Monoclinic Li2InRhO4 from first principles

The starting structure is a calculated one from the Alexandria database (agm004773729).

Our DFT code relaxed the cell in r2SCAN, with our DFT code's soft PAW datasets, plane waves to 500 eV, Gaussian smearing of 0.02 eV. A copy was also relaxed with the hybrid HSE06 (our DFT code) and PBEsol (our DFT code).

Computing times, on virtual CPUs of a shared Intel Xeon server
Method | k-points | One run
r2SCAN (our DFT code) | 5×8×5 | 1.8 min on 1 CPU
PBEsol (our DFT code) | 5×8×5 | 51 s on 1 CPU
r2SCAN+D3(BJ)-ATM (our DFT code) | 5×8×5 | 94 s on 1 CPU
DD-r2SCANH (our DFT code) | 3×5×3 | 1.8 min on 1 CPU
HSE06 (our DFT code) | 3×5×3 | 82 s on 1 CPU
RPA@r2SCAN (VASP) | n/a | not given
PBEsol+DMFT (w2dynamics) | 12×8×8 | not given
One run is the wall time to compute the 8-atom cell from scratch, at fixed geometry with those k-points, plus any analysis of its bands, orbitals and charges, which differs between methods. One run of DD-r2SCANH (our DFT code) leaves out the run for its permittivity. Semilocal runs correct the energies, forces and stresses of HSE06 (our DFT code) for a coarse k-mesh, and a single run's time leaves them out. The RPA's time for a cell covers about twenty starts of its program, on the primitive cell and several k-meshes, which count as one run. DMFT's k-points and times are for primitive cells, which can have fewer atoms, and one run covers its bands and all the iterations of its loop.

The HSE06 k-mesh is coarse, which can put its gap about 0.05 eV off.

data_Li2InRhO4
_symmetry_space_group_name_H-M 'P2/m'
_symmetry_Int_Tables_number 10
_cell_length_a 5.187
_cell_length_b 3.117
_cell_length_c 5.305
_cell_angle_alpha 90
_cell_angle_beta 109.67
_cell_angle_gamma 90
loop_
_atom_site_label
_atom_site_fract_x
_atom_site_fract_y
_atom_site_fract_z
Li1 0 0 0
Li2 0 0.5 0.5
O1 0.7419 0 0.2539
O2 0.2683 0.5 0.2733
Rh1 0.5 0 0.5
In1 0.5 0.5 0

Li has 6 O at 2.12 to 2.26 Å; In has 6 O at 2.16 to 2.17 Å; Rh has 6 O at 2.08 to 2.09 Å.

At 0 K, r2SCAN finds no imaginary vibration at the zone centre, though PBEsol finds it unstable, with imaginary vibration at the zone centre (down to 43i cm⁻¹). The RPA's numerical error is about 5 meV per atom in a crystal with a clear gap and 15 in one without, or at times three times that, so it doesn't resolve smaller differences. In RPA@r2SCAN (VASP), at the r2SCAN geometry, this crystal's formation energy from the elements is −1.672 eV/atom.

Property | r2SCAN | HSE06 | PBEsol
Band gap (eV) | 1.69 | 3.25 | 1.17
Formation energy (eV/atom) | −1.664 | −1.564 | −1.508
Volume per atom (Å³) | 10.10 | 10.04 | 10.05
Bulk modulus (GPa) | n/a | 120 | 112
Harmonic-mean electron mass (m_e) | 0.975 | 0.896 | 0.937
Harmonic-mean hole mass (m_e) | 2.15 | 2.05 | 2.04

In r2SCAN the gap is direct; the valence edge is mainly Rh d and O p; the conduction edge is mainly Rh d. Dynamical mean-field theory (PBEsol+DMFT in w2dynamics; U = 4.5 eV and J = 0.67 eV on Rh d; a static U of 8 eV on O p) describes the paramagnet at 600 K. Such results depend on U and J, and a gap is typically 0.6 eV off. The paramagnet is an insulator, whose states are 78% Rh d just below the gap and 68% just above. It has a gap of about 2.3 eV and no large unscreened d moment.